Trigonal Hg4Zn2S3Se3 from first principles

This crystal was built from Cd4Zn2S3Se3 (P3m1; itself made from CdSe by substitution) by replacing Cd by Hg.

How was it computed?
The geometry is from PBEsol (our DFT code, 420 eV cutoff) under symmetry constraints. Single-point runs followed with the hybrid HSE06 (VASP). Values from the machine-learned potential MACE-MPA-0 follow a separate relaxation.

Computing times, on virtual CPUs of a shared AMD EPYC server
Method | k-points | One run
PBEsol (our DFT code) | 7×7×1 | 32 s on 1 CPU
r2SCAN (our DFT code) | 7×7×1 | 27 s on 1 CPU
MGGAC (VASP) | 7×7×1 | not given
CAM-B3LYP (VASP) | 4×4×1 | not given
HSE06 (VASP) | 4×4×1 | not given
MACE-MPA-0 | n/a | under 1 s on 1 CPU
One run is the wall time to compute the 12-atom cell from scratch, at fixed geometry with those k-points, plus any analysis of its bands, orbitals and charges, which differs between methods.

Spin-orbit coupling is left out of the properties listed below, though the crystal holds Hg. The formation energy's elemental references include the S8 molecule.

What does the calculation predict?
Band gap (eV): PBEsol gives 0.00, HSE06 gives 0.44
Formation energy (eV/atom): PBEsol gives −0.343, MACE-MPA-0 gives −0.332
Volume per atom (Å³): PBEsol gives 24.87, MACE-MPA-0 gives 26.50
Bulk modulus (GPa): PBEsol gives 58, MACE-MPA-0 gives 46

It has no band gap in PBEsol. CAM-B3LYP typically makes a semiconductor's gap 2.5 eV too wide. The hybrid CAM-B3LYP in the program VASP disagrees on the band gap, giving 2.90 eV.

What is known of its stability?
At 0 K, PBEsol finds no imaginary vibration at the zone centre.

Where are the atoms?
The crystal is trigonal (P3m1). Its primitive cell in POSCAR format:
Hg4Zn2S3Se3
1.0
4.104 0 0
-2.052 3.5541 0
0 0 20.4578
S Zn Se Hg
3 2 3 4
Direct
0 0 0.6227
0 0 0.9594
0.6667 0.3333 0.7904
0 0 0.5095
0.6667 0.3333 0.9889
0 0 0.2899
0.6667 0.3333 0.1086
0.6667 0.3333 0.4726
0 0 0.1625
0.6667 0.3333 0.3448
0.6667 0.3333 0.6671
0 0 0.8353